Monoclinic Zr2PbGeS6Se2 from first principles

This crystal was built from ZrGeS3Se (Cmc21) by replacing 50% of the Ge by Pb in an ordered pattern.

Method
Our DFT code relaxed the cell in r2SCAN+D3(BJ), with our DFT code's soft PAW datasets, plane waves to 500 eV, Gaussian smearing of 0.02 eV. A copy was also relaxed with the hybrid HSE06+D3(BJ) (our DFT code) and rVV10 (our DFT code).

Computing times, on virtual CPUs of a shared AMD EPYC server
Method | k-points | One run
r2SCAN+D3(BJ) (our DFT code) | 6×6×2 | 83 s on 1 CPU
rVV10 (our DFT code) | 6×6×2 | 58 s on 1 CPU
r2SCAN+rVV10 (our DFT code) | 6×6×2 | 60 s on 1 CPU
DD-RSH-CAM (VASP) | 4×4×1 | not given
HSE06+D3(BJ) (our DFT code) | 5×5×2 | 2.4 min on 2 CPUs
One run is the wall time to compute the 12-atom cell from scratch, at fixed geometry with those k-points, plus any analysis of its bands, orbitals and charges, which differs between methods. One run of DD-RSH-CAM (VASP) leaves out the run for its permittivity. Semilocal runs correct the energies, forces and stresses of HSE06+D3(BJ) (our DFT code) for a coarse k-mesh, and a single run's time leaves them out.

Spin-orbit coupling is left out of the properties listed below, though the crystal holds Pb. The formation energy's elemental references include the S8 molecule. HSE06+D3(BJ) (our DFT code): In tests on layered crystals, this functional made a layer's own lattice about 1% too small, and put the layers about 3% too close. The HSE06+D3(BJ) k-mesh is coarse, which can put its gap about 0.05 eV off.

Structure
The crystal is monoclinic (Cm). Its primitive cell in fractional coordinates:
a, b, c = 3.684, 7.358, 10.819 Å; α, β, γ = 90.39°, 90°, 75.5°
S 0.8887 0.2226 0.2572
S 0.0924 0.8152 0.7313
S 0.5993 0.8015 0.3312
S 0.4077 0.1846 0.8593
S 0.5213 0.9574 0.4934
S 0.4858 0.0284 0.0205
Pb 0.7073 0.5854 0.8
Ge 0.2877 0.4247 0.2963
Se 0.7821 0.4357 0.5633
Se 0.2219 0.5561 0.0841
Zr 0.8542 0.2916 0.0168
Zr 0.1516 0.6968 0.4925

Stability
At 0 K, r2SCAN+D3(BJ) finds no imaginary vibration at the zone centre.

Properties
Method | Band gap (eV) | Formation energy (eV/atom) | Volume per atom (Å³) | Bulk modulus (GPa)
r2SCAN+D3(BJ) | 0.69 | −1.046 | 23.66 | n/a
HSE06+D3(BJ) | 0.93 | −1.051 | 22.15 | n/a
rVV10 | 0.54 | −0.923 | 24.34 | 27

In r2SCAN+D3(BJ) the gap is indirect; the valence edge is mainly S p and Se p; the conduction edge is mainly Zr d. The hybrid DD-RSH-CAM in the program VASP disagrees on the band gap, giving 1.29 eV.